Relaxed structures: TaMoS3Se

In TaMoS3Se, one Se atom in 6 (next to 3 Ta) was replaced by As, Sb or Bi. All runs used one cell of 36 atoms, in which the atoms and the lattice relaxed.

TaMoS3Se (P3m1), relaxed in r2SCAN+D3(BJ)-ATM:
{"group": "P3m1", "cell": {"a": 3.284, "c": 25.134}, "sites": [["Mo", "1b", "1/3", "2/3", 0.3771], ["Mo", "1b", "1/3", "2/3", 0.8675], ["S", "1b", "1/3", "2/3", 0.194], ["S", "1b", "1/3", "2/3", 0.5606], ["S", "1b", "1/3", "2/3", 0.685], ["S", "1c", "2/3", "1/3", 0.3167], ["S", "1c", "2/3", "1/3", 0.4375], ["S", "1c", "2/3", "1/3", 0.8078], ["Se", "1b", "1/3", "2/3", 0.0638], ["Se", "1c", "2/3", "1/3", 0.9342], ["Ta", "1c", "2/3", "1/3", 0.1329], ["Ta", "1c", "2/3", "1/3", 0.6228]]}

As substituting for Se (next to 3 Ta) in TaMoS3Se (P3m1), 1 in 6, relaxed in r2SCAN+D3(BJ):
{"group": "P31m", "cell": {"a": 5.671, "c": 24.925}, "sites": [["As", "1a", 0, 0, 0.9404], ["Mo", "1a", 0, 0, 0.1325], ["Mo", "1a", 0, 0, 0.6226], ["Mo", "2b", "1/3", "2/3", 0.1326], ["Mo", "2b", "1/3", "2/3", 0.6226], ["S", "1a", 0, 0, 0.3143], ["S", "1a", 0, 0, 0.4399], ["S", "1a", 0, 0, 0.8049], ["S", "2b", "1/3", "2/3", 0.3143], ["S", "2b", "1/3", "2/3", 0.4399], ["S", "2b", "1/3", "2/3", 0.8054], ["S", "3c", 0, 0.6666, 0.6836], ["S", "3c", 0, 0.6667, 0.5616], ["S", "3c", 0, 0.6667, 0.1928], ["Se", "2b", "1/3", "2/3", 0.937], ["Se", "3c", 0, 0.6668, 0.0652], ["Ta", "3c", 0, 0.6667, 0.377], ["Ta", "3c", 0, 0.6706, 0.8672]]}

As substituting for Se (next to 3 Ta) in TaMoS3Se (P3m1), 1 in 6, relaxed in rVV10:
{"group": "P31m", "cell": {"a": 5.747, "c": 25.133}, "sites": [["As", "1a", 0, 0, 0.9415], ["Mo", "1a", 0, 0, 0.1335], ["Mo", "1a", 0, 0, 0.6222], ["Mo", "2b", "1/3", "2/3", 0.1336], ["Mo", "2b", "1/3", "2/3", 0.6222], ["S", "1a", 0, 0, 0.3142], ["S", "1a", 0, 0, 0.4406], ["S", "1a", 0, 0, 0.8036], ["S", "2b", "1/3", "2/3", 0.3141], ["S", "2b", "1/3", "2/3", 0.4406], ["S", "2b", "1/3", "2/3", 0.8039], ["S", "3c", 0, 0.6666, 0.6836], ["S", "3c", 0, 0.6667, 0.5608], ["S", "3c", 0, 0.6668, 0.1942], ["Se", "2b", "1/3", "2/3", 0.9369], ["Se", "3c", 0, 0.6667, 0.0653], ["Ta", "3c", 0, 0.6667, 0.3773], ["Ta", "3c", 0, 0.6705, 0.866]]}

As substituting for Se (next to 3 Ta) in TaMoS3Se (P3m1), 1 in 6, relaxed in r2SCAN+D3(BJ)-ATM:
{"group": "P31m", "cell": {"a": 5.68, "c": 25.153}, "sites": [["As", "1a", 0, 0, 0.9399], ["Mo", "1a", 0, 0, 0.1323], ["Mo", "1a", 0, 0, 0.6226], ["Mo", "2b", "1/3", "2/3", 0.1324], ["Mo", "2b", "1/3", "2/3", 0.6226], ["S", "1a", 0, 0, 0.3148], ["S", "1a", 0, 0, 0.4393], ["S", "1a", 0, 0, 0.8056], ["S", "2b", "1/3", "2/3", 0.3148], ["S", "2b", "1/3", "2/3", 0.4393], ["S", "2b", "1/3", "2/3", 0.8061], ["S", "3c", 0, 0.6666, 0.6831], ["S", "3c", 0, 0.6667, 0.5622], ["S", "3c", 0, 0.6668, 0.1921], ["Se", "2b", "1/3", "2/3", 0.9364], ["Se", "3c", 0, 0.6668, 0.0657], ["Ta", "3c", 0, 0.6667, 0.377], ["Ta", "3c", 0, 0.6705, 0.8673]]}

Sb substituting for Se (next to 3 Ta) in TaMoS3Se (P3m1), 1 in 6, relaxed in r2SCAN+D3(BJ):
{"group": "P31m", "cell": {"a": 5.645, "c": 25.329}, "sites": [["Mo", "1a", 0, 0, 0.1364], ["Mo", "1a", 0, 0, 0.621], ["Mo", "2b", "1/3", "2/3", 0.1371], ["Mo", "2b", "1/3", "2/3", 0.6211], ["S", "1a", 0, 0, 0.3166], ["S", "1a", 0, 0, 0.4406], ["S", "1a", 0, 0, 0.8004], ["S", "2b", "1/3", "2/3", 0.3166], ["S", "2b", "1/3", "2/3", 0.4406], ["S", "2b", "1/3", "2/3", 0.7994], ["S", "3c", 0, 0.6666, 0.5608], ["S", "3c", 0, 0.6668, 0.6812], ["S", "3c", 0, 0.6673, 0.1966], ["Sb", "1a", 0, 0, 0.9491], ["Se", "2b", "1/3", "2/3", 0.9314], ["Se", "3c", 0, 0.6651, 0.0704], ["Ta", "3c", 0, 0.6667, 0.3786], ["Ta", "3c", 0, 0.6687, 0.8603]]}

Sb substituting for Se (next to 3 Ta) in TaMoS3Se (P3m1), 1 in 6, relaxed in rVV10:
{"group": "P31m", "cell": {"a": 5.724, "c": 25.528}, "sites": [["Mo", "1a", 0, 0, 0.1373], ["Mo", "1a", 0, 0, 0.6206], ["Mo", "2b", "1/3", "2/3", 0.1379], ["Mo", "2b", "1/3", "2/3", 0.6206], ["S", "1a", 0, 0, 0.3164], ["S", "1a", 0, 0, 0.4412], ["S", "1a", 0, 0, 0.7993], ["S", "2b", "1/3", "2/3", 0.3164], ["S", "2b", "1/3", "2/3", 0.4412], ["S", "2b", "1/3", "2/3", 0.7985], ["S", "3c", 0, 0.6666, 0.5599], ["S", "3c", 0, 0.6668, 0.6811], ["S", "3c", 0, 0.6674, 0.1977], ["Sb", "1a", 0, 0, 0.9498], ["Se", "2b", "1/3", "2/3", 0.9318], ["Se", "3c", 0, 0.665, 0.0704], ["Ta", "3c", 0, 0.6667, 0.3788], ["Ta", "3c", 0, 0.6687, 0.8597]]}

Sb substituting for Se (next to 3 Ta) in TaMoS3Se (P3m1), 1 in 6, relaxed in r2SCAN+D3(BJ)-ATM:
{"group": "P31m", "cell": {"a": 5.654, "c": 25.565}, "sites": [["Mo", "1a", 0, 0, 0.1365], ["Mo", "1a", 0, 0, 0.6211], ["Mo", "2b", "1/3", "2/3", 0.1371], ["Mo", "2b", "1/3", "2/3", 0.6211], ["S", "1a", 0, 0, 0.3173], ["S", "1a", 0, 0, 0.4401], ["S", "1a", 0, 0, 0.801], ["S", "2b", "1/3", "2/3", 0.3172], ["S", "2b", "1/3", "2/3", 0.4401], ["S", "2b", "1/3", "2/3", 0.7999], ["S", "3c", 0, 0.6666, 0.5614], ["S", "3c", 0, 0.6668, 0.6807], ["S", "3c", 0, 0.6673, 0.196], ["Sb", "1a", 0, 0, 0.9482], ["Se", "2b", "1/3", "2/3", 0.9306], ["Se", "3c", 0, 0.6652, 0.0711], ["Ta", "3c", 0, 0.6667, 0.3786], ["Ta", "3c", 0, 0.6686, 0.8602]]}

Bi substituting for Se (next to 3 Ta) in TaMoS3Se (P3m1), 1 in 6, relaxed in r2SCAN+D3(BJ):
{"group": "P31m", "cell": {"a": 5.637, "c": 25.433}, "sites": [["Bi", "1a", 0, 0, 0.9527], ["Mo", "1a", 0, 0, 0.138], ["Mo", "1a", 0, 0, 0.6203], ["Mo", "2b", "1/3", "2/3", 0.1386], ["Mo", "2b", "1/3", "2/3", 0.6204], ["S", "1a", 0, 0, 0.3171], ["S", "1a", 0, 0, 0.4406], ["S", "1a", 0, 0, 0.7989], ["S", "2b", "1/3", "2/3", 0.3171], ["S", "2b", "1/3", "2/3", 0.4406], ["S", "2b", "1/3", "2/3", 0.7976], ["S", "3c", 0, 0.6666, 0.5602], ["S", "3c", 0, 0.6668, 0.6802], ["S", "3c", 0, 0.6673, 0.198], ["Se", "2b", "1/3", "2/3", 0.93], ["Se", "3c", 0, 0.6649, 0.0723], ["Ta", "3c", 0, 0.6667, 0.3789], ["Ta", "3c", 0, 0.6682, 0.8583]]}

Bi substituting for Se (next to 3 Ta) in TaMoS3Se (P3m1), 1 in 6, relaxed in rVV10:
{"group": "P31m", "cell": {"a": 5.718, "c": 25.642}, "sites": [["Bi", "1a", 0, 0, 0.9535], ["Mo", "1a", 0, 0, 0.1387], ["Mo", "1a", 0, 0, 0.6199], ["Mo", "2b", "1/3", "2/3", 0.1393], ["Mo", "2b", "1/3", "2/3", 0.6199], ["S", "1a", 0, 0, 0.3169], ["S", "1a", 0, 0, 0.4412], ["S", "1a", 0, 0, 0.7978], ["S", "2b", "1/3", "2/3", 0.3169], ["S", "2b", "1/3", "2/3", 0.4412], ["S", "2b", "1/3", "2/3", 0.7969], ["S", "3c", 0, 0.6666, 0.5594], ["S", "3c", 0, 0.6668, 0.6802], ["S", "3c", 0, 0.6673, 0.199], ["Se", "2b", "1/3", "2/3", 0.9303], ["Se", "3c", 0, 0.6648, 0.0721], ["Ta", "3c", 0, 0.6667, 0.3791], ["Ta", "3c", 0, 0.6684, 0.8578]]}

Bi substituting for Se (next to 3 Ta) in TaMoS3Se (P3m1), 1 in 6, relaxed in r2SCAN+D3(BJ)-ATM:
{"group": "P31m", "cell": {"a": 5.647, "c": 25.664}, "sites": [["Bi", "1a", 0, 0, 0.9518], ["Mo", "1a", 0, 0, 0.138], ["Mo", "1a", 0, 0, 0.6204], ["Mo", "2b", "1/3", "2/3", 0.1386], ["Mo", "2b", "1/3", "2/3", 0.6204], ["S", "1a", 0, 0, 0.3177], ["S", "1a", 0, 0, 0.4401], ["S", "1a", 0, 0, 0.7995], ["S", "2b", "1/3", "2/3", 0.3177], ["S", "2b", "1/3", "2/3", 0.4401], ["S", "2b", "1/3", "2/3", 0.7982], ["S", "3c", 0, 0.6666, 0.5609], ["S", "3c", 0, 0.6668, 0.6798], ["S", "3c", 0, 0.6672, 0.1974], ["Se", "2b", "1/3", "2/3", 0.9292], ["Se", "3c", 0, 0.6651, 0.0729], ["Ta", "3c", 0, 0.6667, 0.3789], ["Ta", "3c", 0, 0.6682, 0.8582]]}
